Relaxed structures: AsS

The crystal structure of AsS at 4.5 GPa was changed from C2/c to rocksalt, Cmc21 or NiAs type. The composition was held, and the atoms and the lattice relaxed at 4.5 GPa within each structure's symmetry.

AsS (C2/c), at 4.5 GPa, relaxed in r2SCAN+D3(BJ) (VASP):
{"group": "C2/c", "cell": {"a": 9.393, "b": 8.602, "c": 8.52, "beta": 103.72}, "sites": [["As", "8f", 0.0097, 0.2024, 0.9558], ["As", "8f", 0.1738, 0.4149, 0.8796], ["S", "4e", 0, 0.039, 0.75], ["S", "4e", 0, 0.4217, 0.25], ["S", "8f", 0.2082, 0.3097, 0.6536]]}

AsS (Fm-3m), at 4.5 GPa, relaxed in r2SCAN+D3(BJ) (VASP):
{"group": "Fm-3m", "cell": {"a": 5.203}, "sites": [["As", "4a", 0, 0, 0], ["S", "4b", 0, 0, 0.5]]}

AsS (Fm-3m), at 4.5 GPa, relaxed in rev-vdW-DF2 (VASP):
{"group": "Fm-3m", "cell": {"a": 5.257}, "sites": [["As", "4a", 0, 0, 0], ["S", "4b", 0, 0, 0.5]]}

AsS (Cmc21), at 4.5 GPa, relaxed in r2SCAN+D3(BJ) (VASP):
{"group": "Cmc2_1", "cell": {"a": 11.209, "b": 4.484, "c": 8.947}, "sites": [["As", "4a", 0, 0.0587, 0.0557], ["As", "8b", 0.1705, 0.4496, 0.9545], ["S", "4a", 0, 0.2719, 0.3559], ["S", "8b", 0.1523, 0.2359, 0.6649]]}

AsS (Cmc21), at 4.5 GPa, relaxed in rev-vdW-DF2 (VASP):
{"group": "Cmc2_1", "cell": {"a": 10.92, "b": 4.75, "c": 8.745}, "sites": [["As", "4a", 0, 0.0602, 0.0514], ["As", "8b", 0.1753, 0.4418, 0.9598], ["S", "4a", 0, 0.2774, 0.3455], ["S", "8b", 0.1583, 0.2292, 0.667]]}

AsS (P63/mmc), at 4.5 GPa, relaxed in r2SCAN+D3(BJ) (VASP):
{"group": "P6_3/mmc", "cell": {"a": 3.374, "c": 7.074}, "sites": [["As", "2a", 0, 0, 0], ["S", "2c", "1/3", "2/3", 0.25]]}

AsS (P63/mmc), at 4.5 GPa, relaxed in rev-vdW-DF2 (VASP):
{"group": "P6_3/mmc", "cell": {"a": 3.381, "c": 7.195}, "sites": [["As", "2a", 0, 0, 0], ["S", "2c", "1/3", "2/3", 0.25]]}
